ScVGe4 (F222)

The starting structure is that of TiSi2 (Fddd), with Ti replaced by equal parts of Sc and V and Si replaced by Ge in one ordered arrangement.

PBE: plane-wave DFT (GPAW), gave the structure
MACE-MPA-0: machine-learned potential, relaxed for itself

Computing times, on virtual CPUs of a shared server
Method | k-points | One run
PBE (GPAW) | 10×10×10 | 2.6 min on 4 CPUs
MACE-MPA-0 | n/a | under 1 s on 1 CPU
One run is the wall time to compute the 6-atom cell from scratch, at fixed geometry with those k-points, plus any analysis of its bands, orbitals and charges, which differs between methods.

The density of states is a broadened average over interpolated bands, and can be 20% or more from the value at the Fermi level itself.

Property | PBE | MACE-MPA-0
Formation energy (eV/atom) | −0.290 | −0.274
Volume per atom (Å³) | 16.52 | 16.23
Bulk modulus (GPa) | n/a | 119
Density of states at E_F (states/eV per atom) | 0.45 | n/a

It has no band gap in PBE.

At 0 K, MACE-MPA-0 finds no imaginary vibration in a supercell of 48 atoms.

data_ScVGe4
_symmetry_space_group_name_H-M 'F222'
_symmetry_Int_Tables_number 22
_cell_length_a 5.094
_cell_length_b 8.719
_cell_length_c 8.925
_cell_angle_alpha 90
_cell_angle_beta 90
_cell_angle_gamma 90
loop_
_atom_site_label
_atom_site_fract_x
_atom_site_fract_y
_atom_site_fract_z
Sc1 0 0 0.5
V1 0.25 0.25 0.75
Ge1 0 0.1652 0
Ge2 0.25 0.0828 0.25